Tetragonal CaZnTa2N2O4 from first principles

CaZnTa2N2O4 was modelled from CaTaNO2 (I4/mcm) by replacing 50% of the Ca by Zn in an ordered pattern.

How was it computed?
Our DFT code relaxed the cell in r2SCAN, with our DFT code's soft PAW datasets, plane waves to 500 eV, Gaussian smearing of 0.02 eV. That geometry also served for the hybrid HSE06 (our DFT code). A copy was also relaxed with PBEsol (our DFT code).

Computing times, on virtual CPUs of a shared AMD EPYC server
Method | k-points | One run
r2SCAN (our DFT code) | 6×6×6 | 34 s on 1 CPU
PBEsol (our DFT code) | 6×6×6 | 24 s on 1 CPU
mBEEF (VASP) | 6×6×6 | not given
r2SCAN+D3(BJ) (our DFT code) | 6×6×6 | 74 s on 1 CPU
HSE06 (our DFT code) | 4×4×4 | 71 s on 1 CPU
DSH (our DFT code) | 4×4×4 | 85 s on 1 CPU
One run is the wall time to compute the 10-atom cell from scratch, at fixed geometry with those k-points, plus any analysis of its bands, orbitals and charges, which differs between methods. One run of DSH (our DFT code) leaves out the run for its permittivity.

A machine-learned potential finds that this structure, once disturbed, distorts and gains at least 121 meV per atom.

What does the calculation predict?
Property | r2SCAN | HSE06 | PBEsol
Band gap (eV) | 1.34 | 2.22 | 0.84
Formation energy (eV/atom) | −2.101 | n/a | −1.941
Volume per atom (Å³) | 11.72 | n/a | 11.63
Harmonic-mean electron mass (m_e) | 0.489 | n/a | 0.414
Harmonic-mean hole mass (m_e) | 0.41 | n/a | 0.42
Long-wavelength refractive index | 2.80 | n/a | n/a

In r2SCAN the gap is direct; the valence edge is mainly N p.

What is known of its stability?
At 0 K, r2SCAN finds it unstable, with imaginary vibration at the zone centre (down to 257i cm⁻¹).

Where are the atoms?
data_CaZnTa2N2O4
_symmetry_space_group_name_H-M 'I-42m'
_symmetry_Int_Tables_number 121
_cell_length_a 5.382
_cell_length_b 5.382
_cell_length_c 8.09
_cell_angle_alpha 90
_cell_angle_beta 90
_cell_angle_gamma 90
loop_
_atom_site_label
_atom_site_fract_x
_atom_site_fract_y
_atom_site_fract_z
N1 0 0.5 0
O1 0.1685 0.1685 0.2615
Zn1 0 0 0.5
Ca1 0 0 0
Ta1 0 0.5 0.25